Relaxed structures: HfZn2Ge

In HfZn2Ge, every Hf atom was replaced by Sc, Ti, V or Zr. Each began in the structure of HfZn2Ge, and the atoms and the lattice relaxed within its symmetry.

VZn2Ge (P4/mmm), held on the lattice of HfZn2Ge, spin-polarized, relaxed in PBEsol (VASP):
{"group": "P4/mmm", "cell": {"a": 3.907, "c": 4.141}, "sites": [["Ge", "1a", 0, 0, 0], ["V", "1c", 0.5, 0.5, 0], ["Zn", "2e", 0, 0.5, 0.5]]}
